Ga4Al3N3As4 (Imm2)

This crystal was built from Ga4Al3P3As4 (Imm2; itself made from GaAs by substitution) by replacing P by N.

Method
The geometry is from r2SCAN (VASP, 520 eV cutoff) under symmetry constraints. Single-point runs followed with G0W0@r2SCAN (VASP). Values from PBEsol (VASP) and the machine-learned potential SevenNet-0 follow a separate relaxation.

Computing times, on virtual CPUs of a shared Intel Xeon server
Method | k-points | One run
r2SCAN (VASP) | 6×6×6 | 3 min on 6 CPUs
PBEsol (VASP) | 6×6×6 | 3.8 min on 2 CPUs
revTPSS (VASP) | 6×6×6 | 18 min on 2 CPUs
TM (VASP) | 6×6×6 | 42 min on 2 CPUs
HSE06 (VASP) | 4×4×4 | 28 min on 16 CPUs
G0W0@r2SCAN (VASP) | 3×3×3 | 11 min on 16 CPUs
SevenNet-0 | n/a | under 1 s on 1 CPU
One run is the wall time to compute the 14-atom cell from scratch, at fixed geometry with those k-points, plus any analysis of its bands, orbitals and charges, which differs between methods.

The G0W0@r2SCAN gap is rough, as its basis and k-mesh aren't fully converged.

Structure
The crystal is orthorhombic (Imm2). Its primitive cell in fractional coordinates:
a, b, c = 3.669, 3.677, 17.791 Å; α, β, γ = 95.93°, 84.08°, 90°
Al 0.5763 0.4237 0.8473
Al 0.7154 0.2846 0.5692
Al 0.3007 0.6993 0.3985
N 0.191 0.309 0.618
N 0.3254 0.1746 0.3491
N 0.8761 0.6239 0.2479
Ga 0.99 0.01 0.0201
Ga 0.1626 0.8374 0.6747
Ga 0.8508 0.1492 0.2985
Ga 0.4043 0.5957 0.1914
As 0.6192 0.8808 0.7615
As 0.7579 0.7421 0.4841
As 0.4472 0.0528 0.1055
As 0.033 0.467 0.9341

Stability
At 0 K, SevenNet-0 finds no imaginary vibration in a supercell of 56 atoms.

Properties
Property | Method and value
Band gap (eV) | r2SCAN gives 0.33, G0W0@r2SCAN gives 0.78, PBEsol gives 0.00
Formation energy (eV/atom) | r2SCAN gives −0.432, PBEsol gives −0.318, SevenNet-0 gives −0.296
Volume per atom (Å³) | r2SCAN gives 16.96, PBEsol gives 16.93, SevenNet-0 gives 17.60
Bulk modulus (GPa) | SevenNet-0 gives 76
Harmonic-mean electron mass (m_e) | r2SCAN gives 0.095

In r2SCAN the valence edge is mainly As p.